Relaxed structures: MgHfPt2Sb2

Films of MgHfPt2Sb2 with (110) faces were cut to different thicknesses. Each has the bulk's composition, and bare surfaces. The in-plane lattice was held at the bulk's, and all atoms relaxed.

The (110) surface of MgHfPt2Sb2 (I-42d), 4.5 Å film, relaxed in r2SCAN:
12
Lattice="7.7722 0.0025 0 -2.6175 7.3182 0 0 0 15.3468" pbc="T T F"
Sb 1.378 1.903 6.211
Sb 3.791 5.448 6.443
Pt -1.217 6.467 6.557
Mg 6.271 3.736 6.7
Hf 1.327 7.314 6.847
Pt 3.894 2.583 6.896
Pt 0.008 2.582 8.451
Hf -2.559 7.312 8.5
Mg 2.385 3.735 8.647
Pt 2.669 6.468 8.789
Sb -0.095 5.447 8.904
Sb 5.264 1.904 9.135

The (110) surface of MgHfPt2Sb2 (I-42d), 4.5 Å film, relaxed in PBEsol:
12
Lattice="7.7401 0.0002 0 -2.6088 7.2872 0 0 0 15.3468" pbc="T T F"
Sb 1.368 1.889 6.247
Sb 3.779 5.423 6.456
Mg 6.272 3.703 6.645
Pt -1.233 6.436 6.567
Hf 1.313 7.284 6.829
Pt 3.873 2.592 6.884
Pt 0.003 2.592 8.463
Hf -2.557 7.284 8.518
Mg 2.402 3.703 8.702
Pt 2.637 6.436 8.78
Sb -0.091 5.423 8.89
Sb 5.238 1.889 9.1

The (110) surface of MgHfPt2Sb2 (I-42d), 6.7 Å film, relaxed in r2SCAN:
18
Lattice="7.7722 0.0025 0 -2.6175 7.3182 0 0 0 17.5751" pbc="T T F"
Sb 1.236 1.876 6.31
Sb 3.82 5.498 6.365
Hf 3.901 0.005 6.647
Mg 6.382 3.701 6.638
Pt 3.83 2.647 6.742
Pt -1.263 6.461 6.709
Sb 5.218 1.801 8.788
Pt -0.015 2.675 8.811
Mg 2.556 3.675 8.788
Sb 0.102 5.403 8.788
Pt 2.631 6.433 8.764
Hf -2.562 7.279 8.788
Pt 3.953 2.822 10.834
Mg 3.821 0.065 10.937
Hf 6.465 3.646 10.928
Pt -1.354 6.332 10.867
Sb 1.266 1.871 11.21
Sb 3.805 5.525 11.265

The (110) surface of MgHfPt2Sb2 (I-42d), 6.7 Å film, relaxed in PBEsol:
18
Lattice="7.7401 0.0002 0 -2.6088 7.2872 0 0 0 17.5751" pbc="T T F"
Sb 1.249 1.866 6.363
Sb 3.806 5.493 6.379
Mg 6.373 3.685 6.603
Hf 3.887 0.014 6.656
Pt 3.826 2.662 6.727
Pt -1.264 6.438 6.703
Sb 5.187 1.798 8.788
Pt -0.011 2.662 8.813
Mg 2.547 3.657 8.788
Sb 0.089 5.388 8.788
Pt 2.621 6.4 8.762
Hf -2.552 7.247 8.788
Pt 3.915 2.788 10.848
Hf 6.428 3.623 10.919
Pt -1.356 6.307 10.872
Mg 3.81 0.045 10.972
Sb 1.243 1.853 11.196
Sb 3.795 5.482 11.213

The (110) surface of MgHfPt2Sb2 (I-42d), 8.9 Å film, relaxed in r2SCAN:
24
Lattice="7.7722 0.0025 0 -2.6175 7.3182 0 0 0 19.8034" pbc="T T F"
Sb 1.226 1.894 6.341
Sb 3.786 5.516 6.378
Mg 6.396 3.666 6.64
Hf 3.9 0.024 6.656
Pt 3.827 2.663 6.719
Pt -1.269 6.454 6.69
Hf -2.575 7.292 8.729
Sb 5.204 1.867 8.797
Mg 2.56 3.681 8.757
Sb 0.069 5.385 8.759
Pt 2.593 6.48 8.79
Pt 0.016 2.66 8.88
Pt -1.293 6.319 10.924
Mg 3.869 0.022 11.046
Sb 1.377 1.726 11.045
Pt 3.902 2.821 11.013
Sb 3.895 5.526 11.007
Hf -1.266 3.633 11.074
Pt 0.04 2.795 13.114
Hf 2.591 3.683 13.147
Pt 2.518 6.322 13.084
Mg 7.705 0.007 13.164
Sb 5.094 1.857 13.425
Sb -0.082 5.553 13.462

The (110) surface of MgHfPt2Sb2 (I-42d), 8.9 Å film, relaxed in PBEsol:
24
Lattice="7.7401 0.0002 0 -2.6088 7.2872 0 0 0 19.8034" pbc="T T F"
Sb 1.233 1.874 6.375
Sb 3.772 5.492 6.403
Mg 6.375 3.651 6.616
Hf 3.88 0.021 6.667
Pt 3.809 2.66 6.718
Pt -1.275 6.427 6.697
Hf -2.568 7.257 8.745
Sb 5.181 1.858 8.795
Mg 2.552 3.667 8.764
Sb 0.058 5.365 8.762
Pt 2.58 6.447 8.794
Pt 0.018 2.648 8.869
Pt -1.287 6.292 10.935
Mg 3.856 0.023 11.039
Sb 1.362 1.722 11.041
Pt 3.884 2.803 11.009
Sb 3.876 5.502 11.008
Hf -1.263 3.614 11.058
Pt 0.029 2.783 13.106
Hf 2.576 3.664 13.136
Pt 2.504 6.304 13.085
Mg 7.679 0.008 13.187
Sb 5.076 1.848 13.401
Sb -0.072 5.518 13.428

The (110) surface of MgHfPt2Sb2 (I-42d), 11.1 Å film, relaxed in r2SCAN:
30
Lattice="7.7722 0.0025 0 -2.6175 7.3182 0 0 0 22.0317" pbc="T T F"
Sb 1.212 1.902 6.311
Sb 3.76 5.516 6.351
Hf 3.874 0.036 6.641
Mg 6.376 3.68 6.639
Pt 3.806 2.676 6.732
Pt -1.295 6.468 6.68
Sb 0.054 5.389 8.746
Hf -2.595 7.281 8.729
Sb 5.197 1.852 8.793
Mg 2.571 3.673 8.794
Pt 2.581 6.463 8.752
Pt 0.015 2.656 8.859
Sb 1.406 1.748 11.016
Hf -1.257 3.623 11.016
Sb 3.84 5.509 11.016
Pt -1.318 6.313 10.952
Mg 1.285 7.308 11.016
Pt 3.962 2.776 11.08
Mg 7.758 0.004 13.238
Pt 0.082 2.751 13.173
Sb -0.032 5.461 13.239
Sb 5.294 1.795 13.286
Hf 2.62 3.651 13.302
Pt 2.517 6.373 13.28
Pt -1.277 6.493 15.3
Hf 3.849 0.001 15.39
Pt 3.824 2.702 15.351
Mg 6.416 3.738 15.393
Sb 1.195 1.878 15.721
Sb 3.806 5.582 15.681

The (110) surface of MgHfPt2Sb2 (I-42d), 11.1 Å film, relaxed in PBEsol:
30
Lattice="7.7401 0.0002 0 -2.6088 7.2872 0 0 0 22.0317" pbc="T T F"
Sb 1.219 1.889 6.362
Sb 3.748 5.494 6.373
Hf 3.859 0.035 6.646
Mg 6.363 3.668 6.62
Pt 3.798 2.678 6.737
Pt -1.294 6.441 6.693
Hf -2.587 7.251 8.747
Sb 5.175 1.843 8.8
Mg 2.56 3.657 8.803
Sb 0.044 5.372 8.756
Pt 2.567 6.428 8.751
Pt 0.016 2.647 8.861
Sb 1.392 1.745 11.016
Hf -1.255 3.609 11.016
Sb 3.819 5.486 11.016
Pt -1.316 6.289 10.96
Mg 1.279 7.275 11.016
Pt 3.941 2.763 11.072
Mg 7.726 0.001 13.228
Pt 0.078 2.737 13.17
Sb -0.033 5.437 13.231
Sb 5.263 1.792 13.276
Hf 2.608 3.635 13.285
Pt 2.51 6.348 13.281
Pt 3.806 2.691 15.338
Pt -1.284 6.453 15.295
Mg 6.388 3.704 15.412
Hf 1.224 7.286 15.385
Sb 1.199 1.859 15.67
Sb 3.788 5.551 15.659
